Relaxed structures: KMgF3

In KMgF3, one Mg atom in 8 was replaced by Ga or Sb. All runs used one cell of 40 atoms, in which the atoms and the lattice relaxed.

Ga substituting for Mg in KMgF3 (Pm-3m), 1 in 8, spin-polarized, relaxed in PBEsol (VASP):
{"group": "Pm-3m", "cell": {"a": 8.04}, "sites": [["F", "6e", 0, 0, 0.2594], ["F", "6f", 0.2505, 0.5, 0.5], ["F", "12h", 0, 0.2509, 0.5], ["Ga", "1a", 0, 0, 0], ["K", "8g", 0.2517, 0.2517, 0.2517], ["Mg", "1b", 0.5, 0.5, 0.5], ["Mg", "3c", 0, 0.5, 0.5], ["Mg", "3d", 0, 0, 0.5]]}

Sb substituting for Mg in KMgF3 (Pm-3m), 1 in 8, spin-polarized, relaxed in PBEsol (VASP):
{"group": "Pm-3m", "cell": {"a": 8.179}, "sites": [["F", "6e", 0, 0, 0.2727], ["F", "6f", 0.2518, 0.5, 0.5], ["F", "12h", 0, 0.2531, 0.5], ["K", "8g", 0.2562, 0.2562, 0.2562], ["Mg", "1b", 0.5, 0.5, 0.5], ["Mg", "3c", 0, 0.5, 0.5], ["Mg", "3d", 0, 0, 0.5], ["Sb", "1a", 0, 0, 0]]}
